Relaxed structures: NaCl

In NaCl, a fraction x of the Cl atoms was replaced by Br. Every composition used one cell of 8 atoms with 4 of these sites, and the atoms and the lattice relaxed.

Na4BrCl3 (Pm-3m), relaxed in PBE (VASP):
{"group": "Pm-3m", "cell": {"a": 5.777}, "sites": [["Br", "1b", 0.5, 0.5, 0.5], ["Cl", "3d", 0, 0, 0.5], ["Na", "1a", 0, 0, 0], ["Na", "3c", 0, 0.5, 0.5]]}

Na2BrCl (P4/mmm), relaxed in PBE (VASP):
{"group": "P4/mmm", "cell": {"a": 4.149, "c": 5.861}, "sites": [["Br", "1b", 0, 0, 0.5], ["Cl", "1c", 0.5, 0.5, 0], ["Na", "1a", 0, 0, 0], ["Na", "1d", 0.5, 0.5, 0.5]]}
